Relaxed structures: SrCa2In2Ge

Films of SrCa2In2Ge with (010) faces were cut to different thicknesses. Each has the bulk's composition, and bare surfaces. The in-plane lattice was held at the bulk's, and all atoms relaxed.

SrCa2In2Ge (Cmcm), relaxed in r2SCAN:
{"group": "Cmcm", "cell": {"a": 4.581, "b": 11.779, "c": 13.545}, "sites": [["Ca", "8f", 0, 0.1312, 0.0963], ["Ge", "4c", 0, 0.4364, 0.75], ["In", "8f", 0, 0.4202, 0.0823], ["Sr", "4c", 0, 0.155, 0.75]]}

SrCa2In2Ge (Cmcm), relaxed in PBEsol:
{"group": "Cmcm", "cell": {"a": 4.504, "b": 11.675, "c": 13.439}, "sites": [["Ca", "8f", 0, 0.1314, 0.0967], ["Ge", "4c", 0, 0.4369, 0.75], ["In", "8f", 0, 0.4189, 0.0819], ["Sr", "4c", 0, 0.1561, 0.75]]}

The (010) surface of SrCa2In2Ge (Cmcm), 5.8 Å film, relaxed in r2SCAN:
12
Lattice="13.5446 0 0 0 4.5807 0 0 0 16.6423" pbc="T T F"
Sr 3.386 2.29 6.311
Ca 8.203 2.29 6.998
Ca 12.114 2.29 6.998
In 1.026 0 7.211
In 5.746 0 7.211
Ge 10.158 0 7.805
Ge 3.386 0 8.837
In 7.799 0 9.431
In 12.518 0 9.431
Ca 1.431 2.29 9.644
Ca 5.342 2.29 9.644
Sr 10.158 2.29 10.331

The (010) surface of SrCa2In2Ge (Cmcm), 5.8 Å film, relaxed in PBEsol:
12
Lattice="13.4381 0 0 0 4.5045 0 0 0 16.6423" pbc="T T F"
Sr 3.36 2.252 6.327
Ca 8.143 2.252 7.01
Ca 12.014 2.252 7.01
In 1.012 0 7.207
In 5.708 0 7.207
Ge 10.079 0 7.818
Ge 3.36 0 8.824
In 7.731 0 9.435
In 12.427 0 9.435
Ca 1.424 2.252 9.633
Ca 5.295 2.252 9.633
Sr 10.079 2.252 10.315

The (010) surface of SrCa2In2Ge (Cmcm), 11.7 Å film, relaxed in r2SCAN:
24
Lattice="13.5446 0 0 0 4.5807 0 0 0 22.4732" pbc="T T F"
Sr 3.386 2.29 6.41
Ca 8.185 2.29 6.872
Ca 12.132 2.29 6.872
In 1.047 0 7.278
In 5.726 0 7.278
Ge 10.158 0 7.611
Ge 3.386 0 8.923
In 7.88 0 9.305
In 12.437 0 9.305
Ca 1.312 2.29 9.768
Ca 5.46 2.29 9.768
Sr 10.158 2.29 10.207
Sr 3.386 0 12.266
Ca 8.084 0 12.705
Ca 12.233 0 12.705
In 1.108 2.29 13.168
In 5.664 2.29 13.168
Ge 10.158 2.29 13.55
Ge 3.386 2.29 14.862
In 7.819 2.29 15.195
In 12.498 2.29 15.195
Ca 1.412 0 15.601
Ca 5.36 0 15.601
Sr 10.158 0 16.063

The (010) surface of SrCa2In2Ge (Cmcm), 11.7 Å film, relaxed in PBEsol:
24
Lattice="13.4381 0 0 0 4.5045 0 0 0 22.4732" pbc="T T F"
Sr 3.36 2.252 6.448
Ca 8.125 2.252 6.916
Ca 12.032 2.252 6.916
In 1.033 0 7.294
In 5.686 0 7.294
Ge 10.079 0 7.657
Ge 3.36 0 8.931
In 7.808 0 9.34
In 12.349 0 9.34
Ca 1.309 2.252 9.779
Ca 5.41 2.252 9.779
Sr 10.079 2.252 10.228
Sr 3.36 0 12.245
Ca 8.028 0 12.694
Ca 12.129 0 12.694
In 1.089 2.252 13.133
In 5.63 2.252 13.133
Ge 10.079 2.252 13.542
Ge 3.36 2.252 14.817
In 7.752 2.252 15.179
In 12.405 2.252 15.179
Ca 1.406 0 15.558
Ca 5.313 0 15.558
Sr 10.079 0 16.025

The (010) surface of SrCa2In2Ge (Cmcm), 17.5 Å film, relaxed in r2SCAN:
36
Lattice="13.5446 0 0 0 4.5807 0 0 0 28.3041" pbc="T T F"
Sr 3.386 2.29 6.396
Ca 8.177 2.29 6.833
Ca 12.14 2.29 6.833
In 1.058 0 7.259
In 5.714 0 7.259
Ge 10.158 0 7.563
Ge 3.386 0 8.924
In 7.878 0 9.257
In 12.439 0 9.257
Ca 1.306 2.29 9.763
Ca 5.466 2.29 9.763
Sr 10.158 2.29 10.147
Sr 3.386 0 12.29
Ca 8.08 0 12.631
Ca 12.237 0 12.631
In 1.111 2.29 13.194
In 5.662 2.29 13.194
Ge 10.158 2.29 13.438
Ge 3.386 2.29 14.866
In 7.883 2.29 15.11
In 12.434 2.29 15.11
Ca 1.308 0 15.673
Ca 5.464 0 15.673
Sr 10.158 0 16.014
Sr 3.386 2.29 18.157
Ca 8.078 2.29 18.542
Ca 12.239 2.29 18.542
In 1.106 0 19.047
In 5.667 0 19.047
Ge 10.158 0 19.38
Ge 3.386 0 20.741
In 7.83 0 21.045
In 12.487 0 21.045
Ca 1.405 2.29 21.471
Ca 5.367 2.29 21.471
Sr 10.158 2.29 21.909

The (010) surface of SrCa2In2Ge (Cmcm), 17.5 Å film, relaxed in PBEsol:
36
Lattice="13.4381 0 0 0 4.5045 0 0 0 28.3041" pbc="T T F"
Sr 3.36 2.252 6.461
Ca 8.117 2.252 6.903
Ca 12.04 2.252 6.903
In 1.045 0 7.307
In 5.674 0 7.307
Ge 10.079 0 7.637
Ge 3.36 0 8.964
In 7.806 0 9.321
In 12.351 0 9.321
Ca 1.302 2.252 9.802
Ca 5.417 2.252 9.802
Sr 10.079 2.252 10.195
Sr 3.36 0 12.293
Ca 8.023 0 12.647
Ca 12.134 0 12.647
In 1.094 2.252 13.185
In 5.625 2.252 13.185
Ge 10.079 2.252 13.457
Ge 3.36 2.252 14.847
In 7.813 2.252 15.119
In 12.344 2.252 15.119
Ca 1.304 0 15.657
Ca 5.415 0 15.657
Sr 10.079 0 16.011
Sr 3.36 2.252 18.109
Ca 8.021 2.252 18.502
Ca 12.136 2.252 18.502
In 1.087 0 18.983
In 5.632 0 18.983
Ge 10.079 0 19.34
Ge 3.36 0 20.668
In 7.764 0 20.997
In 12.393 0 20.997
Ca 1.398 2.252 21.401
Ca 5.321 2.252 21.401
Sr 10.079 2.252 21.843
